Computed properties of In8PAs7 (Pm)

In8PAs7 was modelled from Ga8PAs7 (Pm; itself made from GaAs by substitution) by replacing Ga by In.

Method
PBE: plane-wave DFT (VASP), gave the structure
HSE06: hybrid DFT (VASP), at the PBE geometry
PET-OMAD-S: machine-learned potential, relaxed for itself

Computing times, on virtual CPUs of a shared server
Method | k-points | Work | Runs | Total CPU time
PBE (VASP) | 4×7×2 | 4 cells of 16 atoms, relaxed | 26 | 2 h
HSE06 (VASP) | 2×4×1 | 4 cells of 16 atoms, fixed geometry | 4 | 1.9 h
PET-OMAD-S | n/a | 4 cells of 16 atoms, relaxed, some with phonons and elastic constants | 371 | 2.3 min
This crystal was computed as one of a series. A total includes any relaxation, mostly from another method's geometry, and further runs for band edges, spin states, other properties or references, whose cells and meshes can differ.

The formation energy's elemental references include orthorhombic P.

Structure
The crystal is monoclinic, Pm (No. 6), with a = 7.545 Å, b = 4.356 Å, c = 14.451 Å, β = 100.1°. Its sites are P 1b (0.187, 1/2, 0.0621); In 1a (0.007, 0, 0.0032), 1b (0.751, 1/2, 0.7516), 1a (0.499, 0, 0.4990), 1b (0.249, 1/2, 0.2447), 1b (0.494, 1/2, 0.0023), 1a (0.250, 0, 0.7501), 1b (0.000, 1/2, 0.4991), 1a (0.749, 0, 0.2497); As 1b (0.437, 1/2, 0.8140), 1a (0.187, 0, 0.5624), 1b (0.939, 1/2, 0.3113), 1a (0.688, 0, 0.0623), 1a (0.940, 0, 0.8148), 1b (0.688, 1/2, 0.5629), 1a (0.435, 0, 0.3105).

Stability
At 0 K, PET-OMAD-S finds no imaginary vibration in a supercell of 32 atoms.

Properties
Property | Method and value
Band gap (eV) | PBE gives 0.00, HSE06 gives 0.27
Formation energy (eV/atom) | PBE gives −0.238, PET-OMAD-S gives −0.196
Volume per atom (Å³) | PBE gives 29.23, PET-OMAD-S gives 27.89
Bulk modulus (GPa) | PET-OMAD-S gives 55

It has no band gap in PBE.